Relaxed structures: BaZrN2

In BaZrN2, a fraction x of the Zr atoms was replaced by Hf. Every composition used one cell of 8 atoms with 2 of these sites, and the atoms and the lattice relaxed.

BaZrN2 (I-42d), relaxed in SCAN (GPAW):
{"group": "I-42d", "cell": {"a": 6.001, "c": 8.619}, "sites": [["Ba", "4a", 0, 0, 0], ["N", "8d", 0.1557, 0.75, 0.625], ["Zr", "4b", 0, 0, 0.5]]}

Ba2HfZrN4 (I-4), relaxed in PBEsol (VASP):
{"group": "I-4", "cell": {"a": 5.937, "c": 8.504}, "sites": [["Ba", "2a", 0, 0, 0], ["Ba", "2c", 0, 0.5, 0.25], ["Hf", "2d", 0, 0.5, 0.75], ["N", "8g", 0.1599, 0.748, 0.6255], ["Zr", "2b", 0, 0, 0.5]]}

Ba2HfZrN4 (I-4), relaxed in SCAN (GPAW):
{"group": "I-4", "cell": {"a": 5.98, "c": 8.612}, "sites": [["Ba", "2a", 0, 0, 0], ["Ba", "2c", 0, 0.5, 0.25], ["Hf", "2d", 0, 0.5, 0.75], ["N", "8g", 0.1539, 0.7482, 0.6252], ["Zr", "2b", 0, 0, 0.5]]}

Ba2HfZrN4 (I-4), relaxed in OFR2 (VASP):
{"group": "I-4", "cell": {"a": 5.949, "c": 8.519}, "sites": [["Ba", "2a", 0, 0, 0], ["Ba", "2c", 0, 0.5, 0.25], ["Hf", "2d", 0, 0.5, 0.75], ["N", "8g", 0.1599, 0.7479, 0.6255], ["Zr", "2b", 0, 0, 0.5]]}

BaHfN2 (I-42d), relaxed in OFR2 (VASP):
{"group": "I-42d", "cell": {"a": 5.925, "c": 8.518}, "sites": [["Ba", "4a", 0, 0, 0], ["Hf", "4b", 0, 0, 0.5], ["N", "8d", 0.1573, 0.75, 0.625]]}
